Relaxed structures: Ge3SiO8

In Ge3SiO8, every Si atom was replaced by Ti, Sn or Hf. Each began in the structure of Ge3SiO8, and the atoms and the lattice relaxed within its symmetry.

Ge3TiO8 (C2/m), held on the lattice of Ge3SiO8, relaxed in r2SCAN (VASP):
{"group": "C2/m", "cell": {"a": 8.696, "b": 5.657, "c": 4.362, "beta": 90.18}, "sites": [["Ge", "2b", 0, 0.5, 0], ["Ge", "4f", 0.25, 0.25, 0.5], ["O", "4i", 0.1513, 0.5, 0.2995], ["O", "4i", 0.1516, 0, 0.3174], ["O", "8j", 0.1011, 0.2562, 0.8026], ["Ti", "2a", 0, 0, 0]]}
